Ta2Nb3Te4 (Cm)

Ta2Nb3Te4 was built from Nb5Te4 (I4/m) by replacing 40% of the Nb by Ta in an ordered pattern.

We optimised the atoms and lattice with plane-wave PBEsol, keeping the symmetry. For comparison we relaxed it with the hybrid HSE06, the machine-learned potential MACE-MPA-0 and the hybrid HSE12s.

Computing times, on virtual CPUs of a shared AMD EPYC server
Method | k-points | One run
PBEsol | 9×9×9 | 2 min on 2 CPUs
HSE06 | 9×9×9 | 1.9 min on 16 CPUs
HSE12s | 9×9×9 | 3.1 min on 16 CPUs
MACE-MPA-0 | n/a | under 1 s on 1 CPU
One run is the wall time to compute the 9-atom cell from scratch, at fixed geometry with those k-points, plus any analysis of its bands, orbitals and charges, which differs between methods.

HSE06 tends to make a metal's bands too wide and its moments too large, so a GGA is often nearer to measurement. HSE12s tends to make a metal's bands too wide and its moments too large, so a GGA is often nearer to measurement. HSE12s is a refit of the screened hybrid HSE06, with more exact exchange of half the range. The density of states is a broadened average over interpolated bands, and can be 20% or more from the value at the Fermi level itself.

The crystal is monoclinic (Cm). Its primitive cell in fractional coordinates:
a, b, c = 3.635, 7.465, 7.466 Å; α, β, γ = 93.4°, 104.09°, 75.91°
Nb 0.9998 0.0002 0.9998
Nb 0.6222 0.0666 0.311
Nb 0.688 0.6892 0.0652
Ta 0.3789 0.9354 0.6933
Ta 0.3135 0.3068 0.9339
Te 0.7104 0.2314 0.6523
Te 0.2875 0.7715 0.3464
Te 0.9412 0.3464 0.2288
Te 0.0584 0.6524 0.7692

At 0 K, PBEsol finds no imaginary vibration at the zone centre.

Property | Method and value
Formation energy (eV/atom) | PBEsol gives −0.319, HSE06 gives −0.406, MACE-MPA-0 gives −0.299
Volume per atom (Å³) | PBEsol gives 21.18, HSE06 gives 21.44, MACE-MPA-0 gives 21.52, HSE12s gives 21.39
Bulk modulus (GPa) | PBEsol gives 103, MACE-MPA-0 gives 88
Density of states within 0.4 eV of E_F (states/eV per atom) | PBEsol gives 0.61, HSE06 gives 0.44, HSE12s gives 0.45
Shear modulus (GPa) | PBEsol gives 45, MACE-MPA-0 gives 32
Debye temperature from elasticity (K) | PBEsol gives 256, MACE-MPA-0 gives 215

It has no band gap in PBEsol, and the states at the Fermi level are mainly Nb d and Ta d. It has none in HSE06 or HSE12s either. r2SCAN in a DFT program has no result, as its relaxation didn't settle in 14 steps.